Relaxed structures: C6H12N2PdS4

Biaxial strain was applied to C6H12N2PdS4 in the (100) plane. Positive strain is tensile. Indices refer to the conventional cell of the ordered crystal (P-1). The atoms and the rest of the lattice relaxed, so that the only stress is the imposed one.

C6H12N2PdS4 (P-1), relaxed in r2SCAN+rVV10 (our DFT code):
{"group": "P-1", "cell": {"a": 6.36, "b": 6.899, "c": 7.418, "alpha": 65.72, "beta": 66.52, "gamma": 84.41}, "sites": [["C", "2i", 0.1552, 0.8018, 0.578], ["C", "2i", 0.188, 0.4286, 0.7838], ["C", "2i", 0.4858, 0.6973, 0.677], ["H", "2i", 0.003, 0.2614, 0.4083], ["H", "2i", 0.1151, 0.9129, 0.6565], ["H", "2i", 0.2672, 0.884, 0.4079], ["H", "2i", 0.3923, 0.2269, 0.4907], ["H", "2i", 0.4407, 0.4384, 0.2342], ["H", "2i", 0.4484, 0.8117, 0.751], ["N", "2i", 0.2733, 0.6296, 0.6827], ["Pd", "1a", 0, 0, 0], ["S", "2i", 0.068, 0.657, 0.1974], ["S", "2i", 0.3184, 0.2165, 0.9125]]}

C6H12N2PdS4 (P-1), -1% biaxial strain in the (100) plane, relaxed in HSE06+D3 (VASP):
{"group": "P-1", "cell": {"a": 6.518, "b": 6.961, "c": 7.525, "alpha": 64.73, "beta": 67.49, "gamma": 84.69}, "sites": [["C", "2i", 0.1697, 0.7963, 0.5754], ["C", "2i", 0.1913, 0.4232, 0.7856], ["C", "2i", 0.487, 0.6826, 0.6819], ["H", "2i", 0.0188, 0.7357, 0.5806], ["H", "2i", 0.1268, 0.9042, 0.6532], ["H", "2i", 0.2818, 0.8816, 0.4097], ["H", "2i", 0.3967, 0.2344, 0.4825], ["H", "2i", 0.4403, 0.457, 0.2357], ["H", "2i", 0.4556, 0.7881, 0.7615], ["N", "2i", 0.2794, 0.6217, 0.6841], ["Pd", "1a", 0, 0, 0], ["S", "2i", 0.0576, 0.6555, 0.1993], ["S", "2i", 0.3111, 0.2087, 0.9176]]}

C6H12N2PdS4 (P-1), -1% biaxial strain in the (100) plane, relaxed in rVV10 (our DFT code):
{"group": "P-1", "cell": {"a": 6.458, "b": 7.005, "c": 7.318, "alpha": 64.8, "beta": 67.53, "gamma": 84.57}, "sites": [["C", "2i", 0.1706, 0.8047, 0.5698], ["C", "2i", 0.1947, 0.4283, 0.7831], ["C", "2i", 0.4941, 0.6887, 0.6805], ["H", "2i", 0.0197, 0.7453, 0.5704], ["H", "2i", 0.1239, 0.9074, 0.6568], ["H", "2i", 0.2859, 0.8942, 0.4001], ["H", "2i", 0.3887, 0.224, 0.4889], ["H", "2i", 0.4302, 0.4513, 0.2373], ["H", "2i", 0.4579, 0.7901, 0.768], ["N", "2i", 0.2841, 0.6277, 0.6793], ["Pd", "1a", 0, 0, 0], ["S", "2i", 0.0611, 0.6492, 0.2009], ["S", "2i", 0.3198, 0.2107, 0.9175]]}

C6H12N2PdS4 (P-1), -1% biaxial strain in the (100) plane, relaxed in r2SCAN+D3(BJ) (our DFT code):
{"group": "P-1", "cell": {"a": 6.415, "b": 6.831, "c": 7.378, "alpha": 65.8, "beta": 67.01, "gamma": 84.15}, "sites": [["C", "2i", 0.1591, 0.8057, 0.5755], ["C", "2i", 0.189, 0.429, 0.7835], ["C", "2i", 0.4843, 0.6957, 0.6801], ["H", "2i", 0.0031, 0.7437, 0.5872], ["H", "2i", 0.1198, 0.9181, 0.6538], ["H", "2i", 0.2696, 0.8871, 0.4062], ["H", "2i", 0.3943, 0.2306, 0.4863], ["H", "2i", 0.4448, 0.442, 0.2286], ["H", "2i", 0.448, 0.8123, 0.7529], ["N", "2i", 0.2747, 0.6305, 0.6824], ["Pd", "1a", 0, 0, 0], ["S", "2i", 0.0644, 0.6531, 0.2003], ["S", "2i", 0.3164, 0.2133, 0.9146]]}

C6H12N2PdS4 (P-1), -1% biaxial strain in the (100) plane, relaxed in r2SCAN+rVV10 (our DFT code):
{"group": "P-1", "cell": {"a": 6.41, "b": 6.821, "c": 7.349, "alpha": 65.8, "beta": 66.94, "gamma": 84.05}, "sites": [["C", "2i", 0.1589, 0.8069, 0.5745], ["C", "2i", 0.1884, 0.4296, 0.7841], ["C", "2i", 0.4839, 0.6963, 0.6809], ["H", "2i", 0.0016, 0.7452, 0.5877], ["H", "2i", 0.121, 0.9209, 0.6518], ["H", "2i", 0.2694, 0.8868, 0.404], ["H", "2i", 0.3921, 0.2345, 0.4859], ["H", "2i", 0.4478, 0.817, 0.7495], ["H", "2i", 0.4482, 0.441, 0.2228], ["N", "2i", 0.2742, 0.6313, 0.6828], ["Pd", "1a", 0, 0, 0], ["S", "2i", 0.0652, 0.6524, 0.2001], ["S", "2i", 0.3162, 0.2132, 0.9158]]}

C6H12N2PdS4 (P-1), -2% biaxial strain in the (100) plane, relaxed in HSE06+D3 (VASP):
{"group": "P-1", "cell": {"a": 6.597, "b": 6.891, "c": 7.448, "alpha": 64.74, "beta": 68.0, "gamma": 84.34}, "sites": [["C", "2i", 0.1744, 0.801, 0.572], ["C", "2i", 0.1923, 0.4235, 0.7852], ["C", "2i", 0.486, 0.6793, 0.6839], ["H", "2i", 0.0254, 0.7428, 0.5752], ["H", "2i", 0.1334, 0.9102, 0.6504], ["H", "2i", 0.2848, 0.8859, 0.4062], ["H", "2i", 0.3998, 0.2373, 0.4806], ["H", "2i", 0.4428, 0.4636, 0.2332], ["H", "2i", 0.4563, 0.7848, 0.7652], ["N", "2i", 0.2813, 0.6222, 0.683], ["Pd", "1a", 0, 0, 0], ["S", "2i", 0.054, 0.6505, 0.2017], ["S", "2i", 0.3088, 0.204, 0.9199]]}

C6H12N2PdS4 (P-1), -2% biaxial strain in the (100) plane, relaxed in rVV10 (our DFT code):
{"group": "P-1", "cell": {"a": 6.527, "b": 6.935, "c": 7.244, "alpha": 64.8, "beta": 68.09, "gamma": 84.2}, "sites": [["C", "2i", 0.1739, 0.8093, 0.5666], ["C", "2i", 0.1949, 0.4287, 0.7833], ["C", "2i", 0.4923, 0.6858, 0.6828], ["H", "2i", 0.0242, 0.7523, 0.5659], ["H", "2i", 0.1298, 0.9138, 0.6538], ["H", "2i", 0.287, 0.898, 0.3966], ["H", "2i", 0.3922, 0.2274, 0.4864], ["H", "2i", 0.4338, 0.4572, 0.2334], ["H", "2i", 0.4577, 0.7882, 0.7711], ["N", "2i", 0.285, 0.6283, 0.6783], ["Pd", "1a", 0, 0, 0], ["S", "2i", 0.0588, 0.6442, 0.2023], ["S", "2i", 0.3174, 0.2063, 0.92]]}

C6H12N2PdS4 (P-1), -2% biaxial strain in the (100) plane, relaxed in r2SCAN+D3(BJ) (our DFT code):
{"group": "P-1", "cell": {"a": 6.495, "b": 6.763, "c": 7.303, "alpha": 65.8, "beta": 67.43, "gamma": 83.77}, "sites": [["C", "2i", 0.1646, 0.8103, 0.5713], ["C", "2i", 0.1901, 0.4293, 0.7834], ["C", "2i", 0.4831, 0.6926, 0.6826], ["H", "2i", 0.0115, 0.7503, 0.5797], ["H", "2i", 0.1252, 0.9234, 0.651], ["H", "2i", 0.2744, 0.892, 0.4021], ["H", "2i", 0.3971, 0.2327, 0.4837], ["H", "2i", 0.4474, 0.8091, 0.7578], ["H", "2i", 0.4475, 0.4484, 0.2254], ["N", "2i", 0.277, 0.631, 0.6809], ["Pd", "1a", 0, 0, 0], ["S", "2i", 0.0605, 0.6481, 0.2027], ["S", "2i", 0.3135, 0.2087, 0.918]]}

C6H12N2PdS4 (P-1), -2% biaxial strain in the (100) plane, relaxed in r2SCAN+rVV10 (our DFT code):
{"group": "P-1", "cell": {"a": 6.493, "b": 6.754, "c": 7.275, "alpha": 65.8, "beta": 67.41, "gamma": 83.75}, "sites": [["C", "2i", 0.1642, 0.8116, 0.5706], ["C", "2i", 0.19, 0.43, 0.7833], ["C", "2i", 0.4834, 0.6937, 0.6816], ["H", "2i", 0.0105, 0.7516, 0.5797], ["H", "2i", 0.1253, 0.9247, 0.6512], ["H", "2i", 0.2738, 0.8939, 0.4003], ["H", "2i", 0.3972, 0.2302, 0.4857], ["H", "2i", 0.4462, 0.4479, 0.2271], ["H", "2i", 0.4472, 0.8095, 0.7585], ["N", "2i", 0.2773, 0.6318, 0.6799], ["Pd", "1a", 0, 0, 0], ["S", "2i", 0.0613, 0.6474, 0.202], ["S", "2i", 0.3138, 0.2087, 0.9181]]}

C6H12N2PdS4 (P-1), -3% biaxial strain in the (100) plane, relaxed in HSE06+D3 (VASP):
{"group": "P-1", "cell": {"a": 6.655, "b": 6.821, "c": 7.372, "alpha": 64.75, "beta": 68.58, "gamma": 84.01}, "sites": [["C", "2i", 0.1756, 0.8059, 0.5699], ["C", "2i", 0.1923, 0.4243, 0.7849], ["C", "2i", 0.4834, 0.6779, 0.6867], ["H", "2i", 0.0291, 0.7491, 0.5699], ["H", "2i", 0.1343, 0.9154, 0.65], ["H", "2i", 0.2847, 0.8918, 0.4043], ["H", "2i", 0.4035, 0.2392, 0.4776], ["H", "2i", 0.4469, 0.4678, 0.2284], ["H", "2i", 0.4543, 0.7848, 0.7685], ["N", "2i", 0.2813, 0.6236, 0.6825], ["Pd", "1a", 0, 0, 0], ["S", "2i", 0.0521, 0.6457, 0.2036], ["S", "2i", 0.3071, 0.2003, 0.9215]]}

C6H12N2PdS4 (P-1), -3% biaxial strain in the (100) plane, relaxed in rVV10 (our DFT code):
{"group": "P-1", "cell": {"a": 6.603, "b": 6.865, "c": 7.17, "alpha": 64.81, "beta": 68.67, "gamma": 83.86}, "sites": [["C", "2i", 0.1774, 0.814, 0.5634], ["C", "2i", 0.1953, 0.4291, 0.7832], ["C", "2i", 0.4905, 0.6828, 0.6851], ["H", "2i", 0.0298, 0.759, 0.5602], ["H", "2i", 0.1344, 0.9193, 0.6516], ["H", "2i", 0.2887, 0.9027, 0.3935], ["H", "2i", 0.3957, 0.2305, 0.484], ["H", "2i", 0.4372, 0.4633, 0.2299], ["H", "2i", 0.4575, 0.7859, 0.7745], ["N", "2i", 0.2861, 0.6289, 0.6772], ["Pd", "1a", 0, 0, 0], ["S", "2i", 0.0562, 0.6391, 0.2037], ["S", "2i", 0.315, 0.2018, 0.9223]]}

C6H12N2PdS4 (P-1), -3% biaxial strain in the (100) plane, relaxed in r2SCAN+D3(BJ) (our DFT code):
{"group": "P-1", "cell": {"a": 6.62, "b": 6.696, "c": 7.229, "alpha": 65.8, "beta": 67.91, "gamma": 83.24}, "sites": [["C", "2i", 0.1745, 0.8137, 0.5663], ["C", "2i", 0.1924, 0.428, 0.7836], ["C", "2i", 0.4837, 0.6841, 0.6855], ["H", "2i", 0.027, 0.7575, 0.5669], ["H", "2i", 0.1327, 0.9255, 0.6501], ["H", "2i", 0.2848, 0.8976, 0.3987], ["H", "2i", 0.4015, 0.2343, 0.4805], ["H", "2i", 0.4458, 0.4624, 0.2284], ["H", "2i", 0.449, 0.7942, 0.7701], ["N", "2i", 0.2821, 0.6286, 0.6786], ["Pd", "1a", 0, 0, 0], ["S", "2i", 0.0551, 0.6416, 0.204], ["S", "2i", 0.3096, 0.2008, 0.9222]]}

C6H12N2PdS4 (P-1), -3% biaxial strain in the (100) plane, relaxed in r2SCAN+rVV10 (our DFT code):
{"group": "P-1", "cell": {"a": 6.618, "b": 6.687, "c": 7.201, "alpha": 65.8, "beta": 67.81, "gamma": 83.13}, "sites": [["C", "2i", 0.174, 0.8151, 0.5656], ["C", "2i", 0.1918, 0.4286, 0.784], ["C", "2i", 0.4826, 0.6851, 0.6866], ["H", "2i", 0.025, 0.7591, 0.5683], ["H", "2i", 0.1343, 0.9287, 0.6481], ["H", "2i", 0.2842, 0.8973, 0.3964], ["H", "2i", 0.4003, 0.2367, 0.4801], ["H", "2i", 0.4474, 0.7988, 0.7681], ["H", "2i", 0.449, 0.4613, 0.223], ["N", "2i", 0.2813, 0.6295, 0.6791], ["Pd", "1a", 0, 0, 0], ["S", "2i", 0.0555, 0.641, 0.2043], ["S", "2i", 0.3092, 0.2008, 0.9233]]}

C6H12N2PdS4 (P-1), -3% biaxial strain in the (100) plane, other dimensions held, relaxed in HSE06+D3 (VASP):
{"group": "P-1", "cell": {"a": 6.433, "b": 6.822, "c": 7.373, "alpha": 64.74, "beta": 67.38, "gamma": 84.95}, "sites": [["C", "2i", 0.1694, 0.809, 0.5684], ["C", "2i", 0.1927, 0.4302, 0.7823], ["C", "2i", 0.49, 0.6968, 0.6784], ["H", "2i", 0.0158, 0.7446, 0.577], ["H", "2i", 0.1267, 0.92, 0.6467], ["H", "2i", 0.2817, 0.8953, 0.3982], ["H", "2i", 0.3885, 0.2231, 0.489], ["H", "2i", 0.4401, 0.4445, 0.2315], ["H", "2i", 0.4566, 0.8086, 0.755], ["N", "2i", 0.2813, 0.6332, 0.6791], ["Pd", "1a", 0, 0, 0], ["S", "2i", 0.0591, 0.6507, 0.2026], ["S", "2i", 0.3151, 0.213, 0.9163]]}

C6H12N2PdS4 (P-1), -3% biaxial strain in the (100) plane, other dimensions held, relaxed in rVV10 (our DFT code):
{"group": "P-1", "cell": {"a": 6.341, "b": 6.865, "c": 7.17, "alpha": 64.81, "beta": 67.81, "gamma": 85.25}, "sites": [["C", "2i", 0.1649, 0.8167, 0.5631], ["C", "2i", 0.1942, 0.436, 0.7795], ["C", "2i", 0.4974, 0.7066, 0.6714], ["H", "2i", 0.0089, 0.7516, 0.5708], ["H", "2i", 0.1207, 0.9224, 0.6504], ["H", "2i", 0.2769, 0.9082, 0.388], ["H", "2i", 0.3822, 0.2077, 0.5017], ["H", "2i", 0.4275, 0.4342, 0.24], ["H", "2i", 0.4604, 0.8139, 0.7559], ["N", "2i", 0.2842, 0.6404, 0.6717], ["Pd", "1a", 0, 0, 0], ["S", "2i", 0.0678, 0.6457, 0.1998], ["S", "2i", 0.3252, 0.2178, 0.914]]}

C6H12N2PdS4 (P-1), -3% biaxial strain in the (100) plane, other dimensions held, relaxed in r2SCAN+D3(BJ) (our DFT code):
{"group": "P-1", "cell": {"a": 6.33, "b": 6.694, "c": 7.229, "alpha": 65.81, "beta": 67.13, "gamma": 84.61}, "sites": [["C", "2i", 0.1589, 0.8173, 0.5695], ["C", "2i", 0.1909, 0.4353, 0.7804], ["C", "2i", 0.4887, 0.7089, 0.6764], ["H", "2i", 0.0008, 0.2487, 0.4136], ["H", "2i", 0.1214, 0.9329, 0.6478], ["H", "2i", 0.2674, 0.8997, 0.3956], ["H", "2i", 0.3846, 0.2213, 0.4921], ["H", "2i", 0.4445, 0.43, 0.2239], ["H", "2i", 0.4516, 0.8323, 0.7449], ["N", "2i", 0.2776, 0.6412, 0.6772], ["Pd", "1a", 0, 0, 0], ["S", "2i", 0.0662, 0.6486, 0.2027], ["S", "2i", 0.3211, 0.2172, 0.9132]]}

C6H12N2PdS4 (P-1), -3% biaxial strain in the (100) plane, other dimensions held, relaxed in r2SCAN+rVV10 (our DFT code):
{"group": "P-1", "cell": {"a": 6.327, "b": 6.685, "c": 7.201, "alpha": 65.8, "beta": 67.17, "gamma": 84.52}, "sites": [["C", "2i", 0.1585, 0.8182, 0.5689], ["C", "2i", 0.1906, 0.4356, 0.7807], ["C", "2i", 0.4884, 0.709, 0.677], ["H", "2i", 0.0016, 0.2476, 0.4139], ["H", "2i", 0.1214, 0.9342, 0.6477], ["H", "2i", 0.2669, 0.9006, 0.3941], ["H", "2i", 0.3833, 0.2243, 0.4918], ["H", "2i", 0.4467, 0.4298, 0.2197], ["H", "2i", 0.4515, 0.8351, 0.7429], ["N", "2i", 0.2774, 0.6415, 0.6772], ["Pd", "1a", 0, 0, 0], ["S", "2i", 0.0671, 0.6478, 0.2023], ["S", "2i", 0.3213, 0.2166, 0.9139]]}
